Relaxed structures: LaCu3O4

In LaCu3O4, one Cu atom in 12 was replaced by Fe, Zn or Ag. All runs used one cell of 32 atoms, in which the atoms and the lattice relaxed.

LaCu3O4 (Pm-3n), relaxed in r2SCAN+rVV10:
{"group": "Pm-3n", "cell": {"a": 5.722}, "sites": [["Cu", "6c", 0, 0.5, 0.25], ["La", "2a", 0, 0, 0], ["O", "8e", 0.25, 0.25, 0.25]]}

Fe substituting for Cu in LaCu3O4 (Pm-3n), 1 in 12, spin-polarized, relaxed in r2SCAN:
{"group": "I-42m", "cell": {"a": 8.116, "c": 11.573}, "sites": [["Cu", "2b", 0, 0, 0.5], ["Cu", "4e", 0, 0, 0.2451], ["Cu", "16j", 0.1244, 0.373, 0.8749], ["Fe", "2a", 0, 0, 0], ["La", "8i", 0.2462, 0.2462, 0.6267], ["O", "8f", 0, 0.234, 0], ["O", "8g", 0, 0.2576, 0.5], ["O", "16j", 0, 0.2486, 0.7518]]}

Fe substituting for Cu in LaCu3O4 (Pm-3n), 1 in 12, spin-polarized, relaxed in PBEsol (doubtful):
{"group": "I-42m", "cell": {"a": 8.034, "c": 11.502}, "sites": [["Cu", "2b", 0, 0, 0.5], ["Cu", "4e", 0, 0, 0.2415], ["Cu", "16j", 0.1249, 0.3713, 0.8745], ["Fe", "2a", 0, 0, 0], ["La", "8i", 0.2465, 0.2465, 0.6261], ["O", "8f", 0, 0.2316, 0], ["O", "8g", 0, 0.2575, 0.5], ["O", "16j", 0.0004, 0.2491, 0.7517]]}

Fe substituting for Cu in LaCu3O4 (Pm-3n), 1 in 12, spin-polarized, relaxed in r2SCAN+rVV10:
{"group": "I-42m", "cell": {"a": 8.087, "c": 11.53}, "sites": [["Cu", "2b", 0, 0, 0.5], ["Cu", "4e", 0, 0, 0.2451], ["Cu", "16j", 0.1243, 0.373, 0.8749], ["Fe", "2a", 0, 0, 0], ["La", "8i", 0.2462, 0.2462, 0.6267], ["O", "8f", 0, 0.2343, 0], ["O", "8g", 0, 0.2575, 0.5], ["O", "16j", 0.0001, 0.2487, 0.2483]]}

Zn substituting for Cu in LaCu3O4 (Pm-3n), 1 in 12, relaxed in r2SCAN:
{"group": "I-42m", "cell": {"a": 8.142, "c": 11.489}, "sites": [["Cu", "2a", 0, 0, 0], ["Cu", "4e", 0, 0, 0.2493], ["Cu", "16j", 0.1254, 0.3746, 0.6254], ["La", "8i", 0.2479, 0.2479, 0.8748], ["O", "8f", 0, 0.2495, 0], ["O", "8g", 0, 0.2509, 0.5], ["O", "16j", 0.0007, 0.2495, 0.2501], ["Zn", "2b", 0, 0, 0.5]]}

Zn substituting for Cu in LaCu3O4 (Pm-3n), 1 in 12, relaxed in PBEsol:
{"group": "I-42m", "cell": {"a": 8.093, "c": 11.406}, "sites": [["Cu", "2a", 0, 0, 0], ["Cu", "4e", 0, 0, 0.2494], ["Cu", "16j", 0.1251, 0.3747, 0.1255], ["La", "8i", 0.248, 0.248, 0.8748], ["O", "8f", 0, 0.2493, 0], ["O", "8g", 0, 0.252, 0.5], ["O", "16j", 0.0008, 0.2495, 0.2502], ["Zn", "2b", 0, 0, 0.5]]}

Zn substituting for Cu in LaCu3O4 (Pm-3n), 1 in 12, relaxed in r2SCAN+rVV10:
{"group": "I-42m", "cell": {"a": 8.114, "c": 11.449}, "sites": [["Cu", "2a", 0, 0, 0], ["Cu", "4e", 0, 0, 0.2494], ["Cu", "16j", 0.1254, 0.3746, 0.6254], ["La", "8i", 0.248, 0.248, 0.8748], ["O", "8f", 0, 0.2494, 0], ["O", "8g", 0, 0.2511, 0.5], ["O", "16j", 0.0007, 0.2495, 0.2501], ["Zn", "2b", 0, 0, 0.5]]}

Ag substituting for Cu in LaCu3O4 (Pm-3n), 1 in 12, relaxed in r2SCAN:
{"group": "I-42m", "cell": {"a": 8.218, "c": 11.381}, "sites": [["Ag", "2b", 0, 0, 0.5], ["Cu", "2a", 0, 0, 0], ["Cu", "4e", 0, 0, 0.2478], ["Cu", "16j", 0.1164, 0.3739, 0.1263], ["La", "8i", 0.2492, 0.2492, 0.3758], ["O", "8f", 0, 0.2401, 0], ["O", "8g", 0, 0.282, 0.5], ["O", "16j", 0.0015, 0.2498, 0.7493]]}

Ag substituting for Cu in LaCu3O4 (Pm-3n), 1 in 12, relaxed in PBEsol:
{"group": "I-42m", "cell": {"a": 8.158, "c": 11.317}, "sites": [["Ag", "2b", 0, 0, 0.5], ["Cu", "2a", 0, 0, 0], ["Cu", "4e", 0, 0, 0.248], ["Cu", "16j", 0.1168, 0.3741, 0.1264], ["La", "8i", 0.2494, 0.2494, 0.3757], ["O", "8f", 0, 0.2415, 0], ["O", "8g", 0, 0.2795, 0.5], ["O", "16j", 0.0015, 0.2496, 0.7493]]}

Ag substituting for Cu in LaCu3O4 (Pm-3n), 1 in 12, relaxed in r2SCAN+rVV10:
{"group": "I-42m", "cell": {"a": 8.188, "c": 11.343}, "sites": [["Ag", "2b", 0, 0, 0.5], ["Cu", "2a", 0, 0, 0], ["Cu", "4e", 0, 0, 0.2478], ["Cu", "16j", 0.1165, 0.3737, 0.1265], ["La", "8i", 0.2491, 0.2491, 0.3759], ["O", "8f", 0, 0.2401, 0], ["O", "8g", 0, 0.282, 0.5], ["O", "16j", 0.0017, 0.2496, 0.7492]]}
